Computed properties of LiAg2H6 (P321)

This crystal was derived from LiAg2F6 (P321) by replacing F by H.

VASP relaxed the cell in PBEsol, with PBE PAW potentials (H, Li_sv, Ag), a 520 eV cutoff, Gaussian smearing of 0.1 eV. A copy was also relaxed with the machine-learned potential SevenNet-0.

Computing times, on virtual CPUs of a shared server
Method | k-points | One run
PBEsol (VASP) | 8×8×7 | 57 s on 1 CPU
SevenNet-0 | n/a | under 1 s on 1 CPU
One run is the wall time to compute the 9-atom cell from scratch, at fixed geometry with those k-points, plus any analysis of its bands, orbitals and charges, which differs between methods.

A machine-learned potential finds that this structure, once disturbed, distorts and gains at least 8 meV per atom. The density of states is a broadened average over interpolated bands, and can be 20% or more from the value at the Fermi level itself.

Trigonal, P321 (No. 150), with a = 4.628 Å, c = 4.300 Å
Li 1a (0, 0, 0)
H 3e (0, 0.5766, 0), 3f (0, 0.3467, 1/2)
Ag 2d (1/3, 2/3, 0.271)

At 0 K, SevenNet-0 finds it unstable, with imaginary vibration at the zone centre (down to 592i cm⁻¹). In PBEsol it is unstable against its elements.

Property | PBEsol | SevenNet-0
Formation energy (eV/atom) | 0.215 | 0.150
Volume per atom (Å³) | 8.86 | 9.65
Density of states at E_F (states/eV per atom) | 0.12 | n/a

It has no band gap in PBEsol, and the states at the Fermi level are mainly Ag d, H s and Ag p.